Relaxed structures: Ru2CuAl6

A uniaxial stress strained Ru2CuAl6 along [100]. Positive strain is tensile. Indices refer to the conventional cell of the ordered crystal (C2/m). On the tetragonal axes of the simpler crystal in which Cu and Ru aren't told apart, [100] is of the type <101>. The atoms and the rest of the lattice relaxed, so that the only stress is the imposed one.

Ru2CuAl6 (C2/m), relaxed in vdW-DF-cx (SIESTA):
{"group": "C2/m", "cell": {"a": 8.953, "b": 3.161, "c": 9.524, "beta": 110.64}, "sites": [["Al", "4i", 0.1542, 0.5, 0.8869], ["Al", "4i", 0.1591, 0.5, 0.5523], ["Al", "4i", 0.1643, 0.5, 0.2211], ["Cu", "2a", 0, 0, 0], ["Ru", "4i", 0.0014, 0, 0.3317]]}

Ru2CuAl6 (C2/m), -1.2% uniaxial strain along [100], relaxed in r2SCAN (VASP):
{"group": "C2/m", "cell": {"a": 8.839, "b": 3.145, "c": 9.481, "beta": 110.49}, "sites": [["Al", "4i", 0.1544, 0.5, 0.8868], ["Al", "4i", 0.1591, 0.5, 0.5522], ["Al", "4i", 0.1644, 0.5, 0.2218], ["Cu", "2a", 0, 0, 0], ["Ru", "4i", 0.0012, 0, 0.332]]}

Ru2CuAl6 (C2/m), -1.2% uniaxial strain along [100], relaxed in PBEsol (GPAW):
{"group": "C2/m", "cell": {"a": 8.815, "b": 3.154, "c": 9.539, "beta": 110.64}, "sites": [["Al", "4i", 0.1546, 0.5, 0.8862], ["Al", "4i", 0.1592, 0.5, 0.5518], ["Al", "4i", 0.1647, 0.5, 0.2232], ["Cu", "2a", 0, 0, 0], ["Ru", "4i", 0.0008, 0, 0.3323]]}

Ru2CuAl6 (C2/m), -1.2% uniaxial strain along [100], relaxed in vdW-DF-cx (SIESTA):
{"group": "C2/m", "cell": {"a": 8.843, "b": 3.171, "c": 9.568, "beta": 110.65}, "sites": [["Al", "4i", 0.1551, 0.5, 0.8869], ["Al", "4i", 0.1599, 0.5, 0.5525], ["Al", "4i", 0.1648, 0.5, 0.222], ["Cu", "2a", 0, 0, 0], ["Ru", "4i", 0.001, 0, 0.332]]}

Ru2CuAl6 (C2/m), +1.2% uniaxial strain along [100], relaxed in r2SCAN (VASP):
{"group": "C2/m", "cell": {"a": 9.057, "b": 3.126, "c": 9.386, "beta": 110.38}, "sites": [["Al", "4i", 0.1527, 0.5, 0.8868], ["Al", "4i", 0.1574, 0.5, 0.5521], ["Al", "4i", 0.1632, 0.5, 0.2199], ["Cu", "2a", 0, 0, 0], ["Ru", "4i", 0.0021, 0, 0.3314]]}

Ru2CuAl6 (C2/m), +1.2% uniaxial strain along [100], relaxed in PBEsol (GPAW):
{"group": "C2/m", "cell": {"a": 9.032, "b": 3.135, "c": 9.443, "beta": 110.54}, "sites": [["Al", "4i", 0.1529, 0.5, 0.8862], ["Al", "4i", 0.1575, 0.5, 0.5517], ["Al", "4i", 0.1633, 0.5, 0.2211], ["Cu", "2a", 0, 0, 0], ["Ru", "4i", 0.0015, 0, 0.3317]]}

Ru2CuAl6 (C2/m), +1.2% uniaxial strain along [100], relaxed in vdW-DF-cx (SIESTA):
{"group": "C2/m", "cell": {"a": 9.061, "b": 3.152, "c": 9.474, "beta": 110.57}, "sites": [["Al", "4i", 0.1533, 0.5, 0.887], ["Al", "4i", 0.1583, 0.5, 0.5523], ["Al", "4i", 0.1637, 0.5, 0.2201], ["Cu", "2a", 0, 0, 0], ["Ru", "4i", 0.0018, 0, 0.3314]]}

Ru2CuAl6 (C2/m), +2.4% uniaxial strain along [100], relaxed in r2SCAN (VASP):
{"group": "C2/m", "cell": {"a": 9.165, "b": 3.117, "c": 9.337, "beta": 110.27}, "sites": [["Al", "4i", 0.1521, 0.5, 0.8868], ["Al", "4i", 0.1566, 0.5, 0.5521], ["Al", "4i", 0.1624, 0.5, 0.2189], ["Cu", "2a", 0, 0, 0], ["Ru", "4i", 0.0026, 0, 0.3312]]}

Ru2CuAl6 (C2/m), +2.4% uniaxial strain along [100], relaxed in PBEsol (GPAW):
{"group": "C2/m", "cell": {"a": 9.14, "b": 3.127, "c": 9.389, "beta": 110.42}, "sites": [["Al", "4i", 0.1521, 0.5, 0.8863], ["Al", "4i", 0.1566, 0.5, 0.5516], ["Al", "4i", 0.1626, 0.5, 0.2201], ["Cu", "2a", 0, 0, 0], ["Ru", "4i", 0.002, 0, 0.3315]]}

Ru2CuAl6 (C2/m), +2.4% uniaxial strain along [100], relaxed in vdW-DF-cx (SIESTA):
{"group": "C2/m", "cell": {"a": 9.168, "b": 3.144, "c": 9.42, "beta": 110.45}, "sites": [["Al", "4i", 0.1524, 0.5, 0.8871], ["Al", "4i", 0.1575, 0.5, 0.5523], ["Al", "4i", 0.1632, 0.5, 0.2191], ["Cu", "2a", 0, 0, 0], ["Ru", "4i", 0.0023, 0, 0.3311]]}

Ru2CuAl6 (C2/m), +2.4% uniaxial strain along [100], other dimensions held, relaxed in r2SCAN (VASP):
{"group": "C2/m", "cell": {"a": 9.164, "b": 3.135, "c": 9.463, "beta": 110.9}, "sites": [["Al", "4i", 0.1528, 0.5, 0.8861], ["Al", "4i", 0.1569, 0.5, 0.5517], ["Al", "4i", 0.1623, 0.5, 0.2202], ["Cu", "2a", 0, 0, 0], ["Ru", "4i", 0.0018, 0, 0.3316]]}

Ru2CuAl6 (C2/m), +2.4% uniaxial strain along [100], other dimensions held, relaxed in PBEsol (GPAW):
{"group": "C2/m", "cell": {"a": 9.139, "b": 3.144, "c": 9.521, "beta": 111.06}, "sites": [["Al", "4i", 0.153, 0.5, 0.8855], ["Al", "4i", 0.1569, 0.5, 0.5513], ["Al", "4i", 0.1624, 0.5, 0.2215], ["Cu", "2a", 0, 0, 0], ["Ru", "4i", 0.0012, 0, 0.332]]}

Ru2CuAl6 (C2/m), +2.4% uniaxial strain along [100], other dimensions held, relaxed in vdW-DF-cx (SIESTA):
{"group": "C2/m", "cell": {"a": 9.168, "b": 3.161, "c": 9.552, "beta": 111.09}, "sites": [["Al", "4i", 0.1533, 0.5, 0.8863], ["Al", "4i", 0.1577, 0.5, 0.5519], ["Al", "4i", 0.1629, 0.5, 0.2204], ["Cu", "2a", 0, 0, 0], ["Ru", "4i", 0.0016, 0, 0.3316]]}
